Relaxed structures: Sr2PtH4

One point defect at a time was put into Sr2PtH4: H vacancy (12-fold site); H vacancy (1-fold site); Pt vacancy. The perfect cell has 35 atoms. Its lattice was held, and the atoms relaxed.

A neutral H vacancy (12-fold site) in Sr2PtH4 (I4/mmm), 35-atom cell, relaxed in r2SCAN:
{"group": "I-4", "cell": {"a": 8.562, "c": 14.006}, "sites": [["H", "2d", 0, 0.5, 0.75], ["H", "4e", 0, 0, 0.1177], ["H", "8g", 0.093, 0.7793, 0.2506], ["H", "8g", 0.0943, 0.3096, 0.3827], ["H", "8g", 0.0965, 0.804, 0.7527], ["H", "8g", 0.0975, 0.3026, 0.6182], ["Pt", "2a", 0, 0, 0], ["Pt", "8g", 0.0958, 0.3063, 0.5003], ["Sr", "4e", 0, 0, 0.3567], ["Sr", "8g", 0.1064, 0.2887, 0.131], ["Sr", "8g", 0.107, 0.3002, 0.8537]]}

A neutral H vacancy (12-fold site) in Sr2PtH4 (I4/mmm), 35-atom cell, relaxed in PBEsol:
{"group": "I-4", "cell": {"a": 8.443, "c": 13.791}, "sites": [["H", "2d", 0, 0.5, 0.75], ["H", "4e", 0, 0, 0.1203], ["H", "8g", 0.0927, 0.7807, 0.2507], ["H", "8g", 0.0954, 0.3072, 0.3803], ["H", "8g", 0.0973, 0.3042, 0.6209], ["H", "8g", 0.0978, 0.8042, 0.7527], ["Pt", "2a", 0, 0, 0], ["Pt", "8g", 0.0961, 0.306, 0.5005], ["Sr", "4e", 0, 0, 0.3575], ["Sr", "8g", 0.1061, 0.2898, 0.1308], ["Sr", "8g", 0.1064, 0.2996, 0.8544]]}

A neutral H vacancy (12-fold site) in Sr2PtH4 (I4/mmm), 35-atom cell, relaxed in r2SCAN+rVV10:
{"group": "I-4", "cell": {"a": 8.505, "c": 13.923}, "sites": [["H", "2d", 0, 0.5, 0.75], ["H", "4e", 0, 0, 0.1185], ["H", "8g", 0.0928, 0.7793, 0.2506], ["H", "8g", 0.0946, 0.309, 0.3819], ["H", "8g", 0.0968, 0.8041, 0.7527], ["H", "8g", 0.0975, 0.3028, 0.619], ["Pt", "2a", 0, 0, 0], ["Pt", "8g", 0.0959, 0.306, 0.5003], ["Sr", "4e", 0, 0, 0.3571], ["Sr", "8g", 0.1061, 0.2894, 0.131], ["Sr", "8g", 0.1068, 0.2999, 0.8542]]}

A neutral H vacancy (1-fold site) in Sr2PtH4 (I4/mmm), 35-atom cell, spin-polarized, relaxed in r2SCAN:
{"group": "I4", "cell": {"a": 8.562, "c": 14.006}, "sites": [["H", "2a", 0, 0, 0.6829], ["H", "4b", 0, 0.5, 0.0503], ["H", "8c", 0.0995, 0.8011, 0.0484], ["H", "8c", 0.0997, 0.8001, 0.5508], ["H", "8c", 0.0998, 0.2993, 0.1822], ["H", "8c", 0.0999, 0.2993, 0.4177], ["Pt", "2a", 0, 0, 0.799], ["Pt", "8c", 0.0998, 0.2992, 0.2999], ["Sr", "2a", 0, 0, 0.1556], ["Sr", "2a", 0, 0, 0.4447], ["Sr", "8c", 0.1005, 0.3003, 0.6565], ["Sr", "8c", 0.1006, 0.3016, 0.9436]]}

A neutral H vacancy (1-fold site) in Sr2PtH4 (I4/mmm), 35-atom cell, spin-polarized, relaxed in PBEsol:
{"group": "I4", "cell": {"a": 8.443, "c": 13.791}, "sites": [["H", "2a", 0, 0, 0.6772], ["H", "4b", 0, 0.5, 0.0503], ["H", "8c", 0.0994, 0.8013, 0.0489], ["H", "8c", 0.0997, 0.8, 0.5509], ["H", "8c", 0.1001, 0.2994, 0.1799], ["H", "8c", 0.1004, 0.2996, 0.4207], ["Pt", "2a", 0, 0, 0.7959], ["Pt", "8c", 0.1002, 0.2994, 0.3003], ["Sr", "2a", 0, 0, 0.1573], ["Sr", "2a", 0, 0, 0.444], ["Sr", "8c", 0.1005, 0.3013, 0.9429], ["Sr", "8c", 0.1005, 0.3005, 0.6575]]}

A neutral H vacancy (1-fold site) in Sr2PtH4 (I4/mmm), 35-atom cell, spin-polarized, relaxed in r2SCAN+rVV10:
{"group": "I4", "cell": {"a": 8.505, "c": 13.923}, "sites": [["H", "2a", 0, 0, 0.6822], ["H", "4b", 0, 0.5, 0.0503], ["H", "8c", 0.0995, 0.8011, 0.0485], ["H", "8c", 0.0997, 0.8001, 0.5508], ["H", "8c", 0.0999, 0.2994, 0.1814], ["H", "8c", 0.1, 0.2994, 0.4185], ["Pt", "2a", 0, 0, 0.7992], ["Pt", "8c", 0.0999, 0.2993, 0.3], ["Sr", "2a", 0, 0, 0.1563], ["Sr", "2a", 0, 0, 0.4441], ["Sr", "8c", 0.1005, 0.3003, 0.6569], ["Sr", "8c", 0.1005, 0.3014, 0.9432]]}

A neutral Pt vacancy in Sr2PtH4 (I4/mmm), 35-atom cell, relaxed in r2SCAN:
{"group": "I4/m", "cell": {"a": 8.562, "c": 14.006}, "sites": [["H", "4d", 0, 0.5, 0.25], ["H", "4e", 0, 0, 0.112], ["H", "16i", 0.0987, 0.3005, 0.3823], ["H", "16i", 0.1025, 0.7964, 0.2529], ["Pt", "8h", 0.0975, 0.3002, 0.5], ["Sr", "4e", 0, 0, 0.3532], ["Sr", "16i", 0.0968, 0.2953, 0.1455]]}

A neutral Pt vacancy in Sr2PtH4 (I4/mmm), 35-atom cell, relaxed in PBEsol:
{"group": "I4/m", "cell": {"a": 8.443, "c": 13.791}, "sites": [["H", "4d", 0, 0.5, 0.25], ["H", "4e", 0, 0, 0.1147], ["H", "16i", 0.0968, 0.2994, 0.3798], ["H", "16i", 0.1031, 0.7954, 0.2522], ["Pt", "8h", 0.0946, 0.2986, 0.5], ["Sr", "4e", 0, 0, 0.3529], ["Sr", "16i", 0.097, 0.2957, 0.1443]]}

A neutral Pt vacancy in Sr2PtH4 (I4/mmm), 35-atom cell, relaxed in r2SCAN+rVV10:
{"group": "I4/m", "cell": {"a": 8.505, "c": 13.923}, "sites": [["H", "4d", 0, 0.5, 0.25], ["H", "4e", 0, 0, 0.1108], ["H", "16i", 0.0981, 0.3001, 0.3816], ["H", "16i", 0.1026, 0.7964, 0.2527], ["Pt", "8h", 0.0967, 0.2995, 0.5], ["Sr", "4e", 0, 0, 0.3536], ["Sr", "16i", 0.0969, 0.2953, 0.1448]]}
